Relaxed structures: TiN

A uniaxial stress strained TiN along [001]. Positive strain is tensile. The atoms and the rest of the lattice relaxed, so that the only stress is the imposed one.

TiN (Fm-3m), -0.5% uniaxial strain along [001], relaxed in LDA (VASP):
{"group": "I4/mmm", "cell": {"a": 2.956, "c": 4.156}, "sites": [["N", "2a", 0, 0, 0], ["Ti", "2b", 0, 0, 0.5]]}

TiN (Fm-3m), -0.5% uniaxial strain along [001], relaxed in r2SCAN (VASP):
{"group": "I4/mmm", "cell": {"a": 3.001, "c": 4.219}, "sites": [["N", "2a", 0, 0, 0], ["Ti", "2b", 0, 0, 0.5]]}

TiN (Fm-3m), +0.5% uniaxial strain along [001], relaxed in LDA (VASP):
{"group": "I4/mmm", "cell": {"a": 2.95, "c": 4.197}, "sites": [["N", "2a", 0, 0, 0], ["Ti", "2b", 0, 0, 0.5]]}

TiN (Fm-3m), +0.5% uniaxial strain along [001], relaxed in r2SCAN (VASP):
{"group": "I4/mmm", "cell": {"a": 2.995, "c": 4.261}, "sites": [["N", "2a", 0, 0, 0], ["Ti", "2b", 0, 0, 0.5]]}

TiN (Fm-3m), +1% uniaxial strain along [001], relaxed in LDA (VASP):
{"group": "I4/mmm", "cell": {"a": 2.948, "c": 4.218}, "sites": [["N", "2a", 0, 0, 0], ["Ti", "2b", 0, 0, 0.5]]}

TiN (Fm-3m), +1% uniaxial strain along [001], relaxed in r2SCAN (VASP):
{"group": "I4/mmm", "cell": {"a": 2.992, "c": 4.282}, "sites": [["N", "2a", 0, 0, 0], ["Ti", "2b", 0, 0, 0.5]]}

TiN (Fm-3m), +1% uniaxial strain along [001], other dimensions held, relaxed in LDA (VASP):
{"group": "I4/mmm", "cell": {"a": 2.953, "c": 4.218}, "sites": [["N", "2a", 0, 0, 0], ["Ti", "2b", 0, 0, 0.5]]}

TiN (Fm-3m), +1% uniaxial strain along [001], other dimensions held, relaxed in r2SCAN (VASP):
{"group": "I4/mmm", "cell": {"a": 2.998, "c": 4.282}, "sites": [["N", "2a", 0, 0, 0], ["Ti", "2b", 0, 0, 0.5]]}
